Relaxed structures: YTaO4

Hydrostatic pressure was applied to YTaO4. The atoms and the lattice relaxed at each pressure.

YTaO4 (P-4m2), unstable to distortion according to a learned potential, relaxed in PBEsol (GPAW):
{"group": "P-4m2", "cell": {"a": 3.555, "c": 5.32}, "sites": [["O", "2g", 0, 0.5, 0.2341], ["O", "2g", 0, 0.5, 0.6821], ["Ta", "1c", 0.5, 0.5, 0.5], ["Y", "1a", 0, 0, 0]]}

YTaO4 (P-4m2), at 1.5 GPa, relaxed in PBEsol (GPAW):
{"group": "P-4m2", "cell": {"a": 3.548, "c": 5.3}, "sites": [["O", "2g", 0, 0.5, 0.2354], ["O", "2g", 0, 0.5, 0.6841], ["Ta", "1c", 0.5, 0.5, 0.5], ["Y", "1a", 0, 0, 0]]}

YTaO4 (P-4m2), at 3 GPa, relaxed in PBEsol (GPAW):
{"group": "P-4m2", "cell": {"a": 3.541, "c": 5.28}, "sites": [["O", "2g", 0, 0.5, 0.2366], ["O", "2g", 0, 0.5, 0.686], ["Ta", "1c", 0.5, 0.5, 0.5], ["Y", "1a", 0, 0, 0]]}

YTaO4 (P-4m2), at 4.5 GPa, relaxed in PBEsol (GPAW):
{"group": "P-4m2", "cell": {"a": 3.534, "c": 5.262}, "sites": [["O", "2g", 0, 0.5, 0.2378], ["O", "2g", 0, 0.5, 0.6879], ["Ta", "1c", 0.5, 0.5, 0.5], ["Y", "1a", 0, 0, 0]]}

YTaO4 (P-4m2), at 6 GPa, relaxed in PBEsol (GPAW):
{"group": "P-4m2", "cell": {"a": 3.528, "c": 5.244}, "sites": [["O", "2g", 0, 0.5, 0.239], ["O", "2g", 0, 0.5, 0.6897], ["Ta", "1c", 0.5, 0.5, 0.5], ["Y", "1a", 0, 0, 0]]}
